Crystal record: VFeF6 (P42/mcm)

The starting structure is that of AgTaF6 (P42/mcm), with Ag replaced by Fe, and Ta replaced by V.

VASP relaxed the atoms and the lattice in PBE+U, with PBE PAW potentials (F, V_pv, Fe_pv), a 520 eV cutoff, Gaussian smearing of 0.05 eV, U = 3.25 eV on V d, U = 5.3 eV on Fe d and 5×5×3 k-points along the computed cell's own vectors. r2SCAN was run once at that geometry, with no U, from the same starting spins. The spins are collinear and spin–orbit coupling is left out, so no moment has an orbital part. An atom's moment is the part within a sphere round it, so the atoms' moments needn't add up to the cell's. In a test, such moments on V to Ni lay typically 0.2 to 0.4 μB from measured ordered moments. In a test, a search of spin orders like the one below ended with antiparallel spins for three in four known antiferromagnets, and with parallel ones for seven in eight ferromagnets.

Computing times, on virtual CPUs of a shared server
Method | k-points | Work | Runs | Total CPU time
PBE+U (VASP) | 5×5×3 | 1 cell of 16 atoms, relaxed | 12 | 84 min
r2SCAN (VASP) | 5×5×3 | 1 cell of 16 atoms, fixed geometry | 1 | 21 min
A total includes any relaxation, mostly from another method's geometry, and further runs for band edges, spin states, other properties or references, whose cells and meshes can differ.

A machine-learned potential finds that the relaxed structure, once disturbed, distorts and gains about 16 meV per atom or more. The PBE+U formation energy is against the pure elements, each relaxed by the same method but with no U on V or Fe. It includes the fitted corrections of Wang et al. (2021) that the Materials Project uses: −0.462 eV for each F, −1.700 eV for each V and −2.256 eV for each Fe. In a test on known compounds, such values lay typically 0.05 eV per atom from measured enthalpies, and over 0.18 in one case of ten. It doesn't show whether the crystal is stable against other compounds.

The crystal is tetragonal (P42/mcm). Its 16-atom cell in fractional coordinates:
a, b, c = 4.696, 4.696, 8.08 Å; α, β, γ = 90°, 90°, 90°
F 0.7697 0.2303 0.8352
F 0.2303 0.7697 0.8352
F 0.2303 0.7697 0.1648
F 0.2303 0.2303 0.3352
F 0.7105 0.7105 0
F 0.2895 0.7105 0.5
F 0.7105 0.2895 0.5
F 0.2895 0.2895 0
F 0.7697 0.2303 0.1648
F 0.7697 0.7697 0.6648
F 0.2303 0.2303 0.6648
F 0.7697 0.7697 0.3352
V 0 0 0
V 0 0 0.5
Fe 0.5 0.5 0.25
Fe 0.5 0.5 0.75

Spin moments in μB, in the same order of atoms:
PBE+U: 0.09 0.09 0.09 0.09 0.05 0.05 0.05 0.05 0.09 0.09 0.09 0.09 −1.84 −1.84 4.42 4.42
r2SCAN: 0.10 0.10 0.10 0.10 0.06 0.06 0.06 0.06 0.10 0.10 0.10 0.10 −1.72 −1.72 4.22 4.22

Net spin moment of the 16-atom cell: PBE+U gives 6.00 μB, r2SCAN gives 6.00 μB
Formation energy: PBE+U gives −2.795 eV/atom
Volume: PBE+U gives 11.14 Å³ per atom

In PBE+U the state given has antiparallel spins that don't cancel, and a gap at the computed k-points. Its spins started with sizes of 3 μB on V and 5 μB on Fe. The crystal was first relaxed from a start with parallel spins, and two other patterns of signs were then tried at that geometry. The lower lay 32 meV per atom of Fe or V below the first state, so it was relaxed in its turn and is the one given. The first had parallel spins, with a net moment of 14.00 μB for this cell. An order that wasn't tried may lie lower. The relaxation kept the symmetry of the atoms and their starting spins. Any distortions of under 0.02 Å were then averaged out.